Relaxed structures: Ti3In

Superlattices of Ti3In and Ti3Sn were built with (010) interfaces. Each has n planes of In and then n of Sn, and n was varied. Indices refer to the conventional cell of the ordered crystal (Pmmn). On the hexagonal axes of the simpler crystal in which Ti and In aren't told apart, (010) is of the type {11-20}. Each stands free: its atoms and lattice relaxed, so the two kinds of layer share one in-plane lattice. The two pure crystals are given unstrained, in the same structure.

Ti3In (Pmmn), relaxed in r2SCAN (VASP):
{"group": "Pmmn", "origin": 2, "cell": {"a": 4.789, "b": 5.71, "c": 5.279}, "sites": [["In", "2b", 0.25, 0.75, 0.1541], ["Ti", "2a", 0.25, 0.25, 0.1512], ["Ti", "4e", 0.25, 0.0022, 0.6408]]}

Ti3In (Pmmn), relaxed in PBEsol (VASP):
{"group": "Pmmn", "origin": 2, "cell": {"a": 4.734, "b": 5.652, "c": 5.229}, "sites": [["In", "2b", 0.25, 0.75, 0.1534], ["Ti", "2a", 0.25, 0.25, 0.1548], ["Ti", "4e", 0.25, 0.0012, 0.6408]]}

Ti6InSn (Pmm2), 1 + 1 superlattice, relaxed in PBEsol (VASP):
{"group": "Pmm2", "cell": {"a": 4.728, "b": 5.647, "c": 5.218}, "sites": [["In", "1b", 0, 0.5, 0.8435], ["Sn", "1c", 0.5, 0, 0.1552], ["Ti", "1a", 0, 0, 0.8492], ["Ti", "1d", 0.5, 0.5, 0.1542], ["Ti", "2g", 0, 0.2478, 0.3563], ["Ti", "2h", 0.5, 0.2496, 0.6427]]}

Ti6InSn (P21/m), 2 + 2 superlattice, relaxed in PBEsol (VASP):
{"group": "P2_1/m", "cell": {"a": 5.219, "b": 4.727, "c": 11.293, "beta": 90.05}, "sites": [["In", "2e", 0.1537, 0.75, 0.8751], ["Sn", "2e", 0.158, 0.75, 0.3746], ["Ti", "2e", 0.1488, 0.75, 0.6243], ["Ti", "2e", 0.155, 0.75, 0.1254], ["Ti", "2e", 0.3548, 0.25, 0.7502], ["Ti", "2e", 0.355, 0.25, 0.5001], ["Ti", "2e", 0.3586, 0.25, 0.2512], ["Ti", "2e", 0.3591, 0.25, 0.9994]]}
